Relaxed structures: Ta3WN4

In Ta3WN4, one Ta atom in 12 (site 2 of 2) was replaced by V, Mo or Bi. All runs used one cell of 32 atoms, in which the atoms and the lattice relaxed.

V substituting for Ta (site 2 of 2) in Ta3WN4 (P-6m2), 1 in 12, relaxed in r2SCAN (VASP):
{"group": "P-6m2", "cell": {"a": 5.836, "c": 11.447}, "sites": [["N", "2g", 0, 0, 0.1212], ["N", "2g", 0, 0, 0.3748], ["N", "6n", 0.5005, 0.001, 0.376], ["N", "6n", 0.5014, 0.0029, 0.1232], ["Ta", "2i", "2/3", "1/3", 0.2529], ["Ta", "3k", 0.1676, 0.3353, 0.5], ["Ta", "6n", 0.1667, 0.3334, 0.2493], ["V", "1f", "2/3", "1/3", 0.5], ["W", "1e", "2/3", "1/3", 0], ["W", "3j", 0.171, 0.3421, 0]]}

V substituting for Ta (site 2 of 2) in Ta3WN4 (P-6m2), 1 in 12, relaxed in PBEsol (VASP):
{"group": "P-6m2", "cell": {"a": 5.805, "c": 11.391}, "sites": [["N", "2g", 0, 0, 0.1216], ["N", "2g", 0, 0, 0.3749], ["N", "6n", 0.501, 0.0019, 0.3764], ["N", "6n", 0.5011, 0.0021, 0.1231], ["Ta", "2i", "2/3", "1/3", 0.2525], ["Ta", "3k", 0.1675, 0.335, 0.5], ["Ta", "6n", 0.1667, 0.3335, 0.2495], ["V", "1f", "2/3", "1/3", 0.5], ["W", "1e", "2/3", "1/3", 0], ["W", "3j", 0.1696, 0.3392, 0]]}

Mo substituting for Ta (site 2 of 2) in Ta3WN4 (P-6m2), 1 in 12, relaxed in r2SCAN (VASP):
{"group": "P-6m2", "cell": {"a": 5.846, "c": 11.495}, "sites": [["Mo", "1f", "2/3", "1/3", 0.5], ["N", "2g", 0, 0, 0.1213], ["N", "2g", 0, 0, 0.375], ["N", "6n", 0.002, 0.501, 0.3749], ["N", "6n", 0.5013, 0.0027, 0.1234], ["Ta", "2i", "2/3", "1/3", 0.2506], ["Ta", "3k", 0.1677, 0.3353, 0.5], ["Ta", "6n", 0.1665, 0.333, 0.2485], ["W", "1e", "2/3", "1/3", 0], ["W", "3j", 0.1714, 0.3429, 0]]}

Bi substituting for Ta (site 2 of 2) in Ta3WN4 (P-6m2), 1 in 12, relaxed in r2SCAN (VASP):
{"group": "P-6m2", "cell": {"a": 5.893, "c": 11.699}, "sites": [["Bi", "1f", "2/3", "1/3", 0.5], ["N", "2g", 0, 0, 0.1186], ["N", "2g", 0, 0, 0.3738], ["N", "6n", 0.0016, 0.5008, 0.1185], ["N", "6n", 0.0173, 0.5087, 0.3573], ["Ta", "2i", "2/3", "1/3", 0.244], ["Ta", "3k", 0.166, 0.3321, 0.5], ["Ta", "6n", 0.1682, 0.3364, 0.2446], ["W", "1e", "2/3", "1/3", 0], ["W", "3j", 0.1662, 0.3324, 0]]}

Bi substituting for Ta (site 2 of 2) in Ta3WN4 (P-6m2), 1 in 12, relaxed in PBEsol (VASP):
{"group": "P-6m2", "cell": {"a": 5.866, "c": 11.618}, "sites": [["Bi", "1f", "2/3", "1/3", 0.5], ["N", "2g", 0, 0, 0.1188], ["N", "2g", 0, 0, 0.3738], ["N", "6n", 0.0016, 0.5008, 0.1189], ["N", "6n", 0.0182, 0.5091, 0.3582], ["Ta", "2i", "2/3", "1/3", 0.2442], ["Ta", "3k", 0.1664, 0.3328, 0.5], ["Ta", "6n", 0.168, 0.336, 0.2446], ["W", "1e", "2/3", "1/3", 0], ["W", "3j", 0.1663, 0.3327, 0]]}
